Relaxed structures: WMoAs2I2

Sheets with different numbers of (001) layers were taken from layered WMoAs2I2, stacked as in the bulk. Indices refer to the conventional cell of the ordered crystal (Pm). Each sheet stands free in vacuum, and its atoms and in-plane lattice relaxed.

A sheet of WMoAs2I2 (Pm), 1 layer, relaxed in PBE+D3(BJ) (GPAW):
12
Lattice="3.4205 0 0 0 6.1127 0 0 0 23.3239" pbc="T T F"
I 1.71 0.85 6.436
As 0 3.893 7.333
Mo 0 0.163 8.478
Mo 1.71 2.413 8.69
I 1.71 4.794 10.098
As 0 1.783 10.476
As 0 5.803 12.711
As 1.71 2.64 13.244
W 1.71 0.189 14.488
W 0 4.115 14.635
I 0 1.706 16.166
I 1.71 4.731 16.809

A sheet of WMoAs2I2 (Pm), 2 layers, relaxed in PBE+D3(BJ) (GPAW):
24
Lattice="3.4172 0 0 0 6.1189 0 0 0 36.1449" pbc="T T F"
I 1.709 0.845 6.408
As 0 3.893 7.306
Mo 0 0.158 8.451
Mo 1.709 2.41 8.662
I 1.709 4.792 10.068
As 0 1.779 10.448
As 0 5.785 12.679
As 1.709 2.622 13.209
W 1.709 0.16 14.452
W 0 4.124 14.634
I 0 1.703 16.067
I 1.709 4.728 16.815
I 1.709 1.685 19.323
As 0 4.753 20.151
Mo 0 0.997 21.337
Mo 1.709 3.268 21.525
I 1.709 5.64 22.962
As 0 2.642 23.312
As 0 0.597 25.565
As 1.709 3.547 26.1
W 1.709 1.096 27.342
W 0 5.023 27.486
I 0 2.614 29.02
I 1.709 5.641 29.66
